Relaxed structures: WN

Biaxial strain was applied to WN in the (0001) plane. Positive strain is tensile. The atoms and the rest of the lattice relaxed, so that the only stress is the imposed one.

WN (P-6m2), -1.6% biaxial strain in the (0001) plane, relaxed in PBEsol (VASP):
{"group": "P-6m2", "cell": {"a": 2.797, "c": 2.918}, "sites": [["N", "1e", "2/3", "1/3", 0], ["W", "1b", 0, 0, 0.5]]}

WN (P-6m2), -0.8% biaxial strain in the (0001) plane, relaxed in PBEsol (VASP):
{"group": "P-6m2", "cell": {"a": 2.82, "c": 2.901}, "sites": [["N", "1e", "2/3", "1/3", 0], ["W", "1b", 0, 0, 0.5]]}

WN (P-6m2), +0.8% biaxial strain in the (0001) plane, relaxed in PBEsol (VASP):
{"group": "P-6m2", "cell": {"a": 2.866, "c": 2.867}, "sites": [["N", "1e", "2/3", "1/3", 0], ["W", "1b", 0, 0, 0.5]]}

WN (P-6m2), +1.6% biaxial strain in the (0001) plane, relaxed in PBEsol (VASP):
{"group": "P-6m2", "cell": {"a": 2.888, "c": 2.85}, "sites": [["N", "1e", "2/3", "1/3", 0], ["W", "1b", 0, 0, 0.5]]}

WN (P-6m2), +1.6% biaxial strain in the (0001) plane, other dimensions held, relaxed in PBEsol (VASP):
{"group": "P-6m2", "cell": {"a": 2.888, "c": 2.886}, "sites": [["N", "1e", "2/3", "1/3", 0], ["W", "1b", 0, 0, 0.5]]}
